Relaxed structures: MgYAuAg

Films of MgYAuAg with (110) faces were cut to different thicknesses. Each has the bulk's composition, and bare surfaces. The in-plane lattice was held at the bulk's, and all atoms relaxed.

MgYAuAg (F-43m), relaxed in PBEsol:
{"group": "F-43m", "cell": {"a": 6.859}, "sites": [["Ag", "4c", 0.25, 0.25, 0.25], ["Au", "4d", 0.25, 0.25, 0.75], ["Mg", "4b", 0, 0, 0.5], ["Y", "4a", 0, 0, 0]]}

The (110) surface of MgYAuAg (F-43m), 4.9 Å film, relaxed in PBEsol:
8
Lattice="6.859 0 0 0 4.8501 0 0 0 15.425" pbc="T T F"
Ag 5.306 0 6.492
Y 3.368 2.425 6.461
Au 1.587 0 6.687
Mg 0.028 2.425 6.674
Au 5.017 2.425 8.738
Mg 3.457 0 8.751
Ag 1.876 2.425 8.933
Y 6.797 0 8.965

The (110) surface of MgYAuAg (F-43m), 4.9 Å film, relaxed in r2SCAN:
8
Lattice="6.9198 0 0 0 4.893 0 0 0 15.425" pbc="T T F"
Ag 5.375 0 6.436
Y 3.392 2.447 6.468
Au 1.586 0 6.666
Mg 0.027 2.447 6.699
Mg 3.487 0 8.726
Au 5.046 2.447 8.759
Y 6.851 0 8.957
Ag 1.915 2.447 8.989

The (110) surface of MgYAuAg (F-43m), 7.3 Å film, relaxed in PBEsol:
12
Lattice="6.859 0 0 0 4.8501 0 0 0 17.8501" pbc="T T F"
Ag 5.261 0 6.443
Y 3.426 2.425 6.477
Mg 0.023 2.425 6.592
Au 1.699 0 6.709
Mg 3.419 0 8.925
Y 6.752 0 8.925
Ag 1.779 2.425 8.925
Au 4.956 2.425 8.925
Au 1.699 0 11.141
Mg 0.023 2.425 11.258
Ag 5.261 0 11.407
Y 3.426 2.425 11.373

The (110) surface of MgYAuAg (F-43m), 7.3 Å film, relaxed in r2SCAN:
12
Lattice="6.9198 0 0 0 4.893 0 0 0 17.8501" pbc="T T F"
Ag 5.365 0 6.347
Y 3.466 2.447 6.471
Mg 0.031 2.447 6.567
Au 1.7 0 6.707
Mg 3.421 0 8.925
Y 6.767 0 8.925
Ag 1.761 2.447 8.925
Au 4.986 2.447 8.925
Au 1.7 0 11.143
Mg 0.031 2.447 11.283
Y 3.466 2.447 11.379
Ag 5.365 0 11.503

The (110) surface of MgYAuAg (F-43m), 9.7 Å film, relaxed in PBEsol:
16
Lattice="6.859 0 0 0 4.8501 0 0 0 20.2751" pbc="T T F"
Y 3.413 2.425 6.436
Ag 5.229 0 6.548
Mg 0.018 2.425 6.579
Au 1.728 0 6.738
Ag 1.734 2.425 8.843
Au 5.057 2.425 8.843
Mg 3.434 0 8.942
Y 6.824 0 8.988
Mg 0.004 2.425 11.333
Y 3.395 2.425 11.287
Au 1.627 0 11.432
Ag 5.163 0 11.432
Au 5.157 2.425 13.537
Mg 3.447 0 13.696
Ag 1.799 2.425 13.727
Y 6.843 0 13.839
